Relaxed structures: TiCoGe

In TiCoGe, every Ti atom was replaced by Si, Mo or W. Each began in the structure of TiCoGe, and the atoms and the lattice relaxed within its symmetry.

MoCoGe (P-62m), held on the lattice of TiCoGe, spin-polarized, relaxed in PBEsol (VASP):
{"group": "P-62m", "cell": {"a": 6.088, "c": 3.719}, "sites": [["Co", "3f", 0, 0.2442, 0], ["Ge", "1b", 0, 0, 0.5], ["Ge", "2c", "1/3", "2/3", 0], ["Mo", "3g", 0, 0.5784, 0.5]]}
